Computed properties of NbMoW2S4Se4 (P-6m2)

NbMoW2S4Se4 was built from NbWS2Se2 (P-6m2; itself made from WS2 by substitution) by replacing 50% of the Nb by Ta in an ordered pattern, then replacing Ta by Mo.

Structure relaxed by PBE+D3(BJ) in the program VASP. Relaxed separately: r2SCAN+rVV10 (our DFT code) and LDA (our DFT code).

Computing times, on virtual CPUs of a shared Intel Xeon (Granite Rapids) server
Method | k-points | One run
PBE+D3(BJ) (VASP) | 11×11×1 | not given
LDA (our DFT code) | 11×11×1 | 28 s on 1 CPU
r2SCAN+rVV10 (our DFT code) | 11×11×1 | 76 s on 1 CPU
One run is the wall time to compute the 12-atom cell from scratch, at fixed geometry with those k-points, plus any analysis of its bands, orbitals and charges, which differs between methods.

The density of states is a broadened average over interpolated bands, and can be 20% or more from the value at the Fermi level itself. The formation energy's elemental references include the S8 molecule.

The crystal is hexagonal (P-6m2). Its primitive cell in extended XYZ format, in Å:
12
Lattice="-1.6265 2.8172 0 -1.6265 -2.8172 0 0 0 24.6315" pbc="T T T"
S -1.626 -0.939 10.736
S -1.626 -0.939 23.1
S -1.626 -0.939 1.531
S -1.626 -0.939 13.896
Se 0 0 4.472
Se 0 0 16.767
Se 0 0 7.864
Se 0 0 20.159
Mo 0 0 0
Nb 0 0 12.316
W -1.626 -0.939 6.168
W -1.626 -0.939 18.463

Property | Method and value
Formation energy (eV/atom) | PBE+D3(BJ) gives −0.814, r2SCAN+rVV10 gives −0.889, LDA gives −0.882
Volume per atom (Å³) | PBE+D3(BJ) gives 18.81, r2SCAN+rVV10 gives 19.67, LDA gives 18.45
Density of states within 0.4 eV of E_F (states/eV per atom) | PBE+D3(BJ) gives 0.23, r2SCAN+rVV10 gives 0.22, LDA gives 0.22

It has no band gap in PBE+D3(BJ).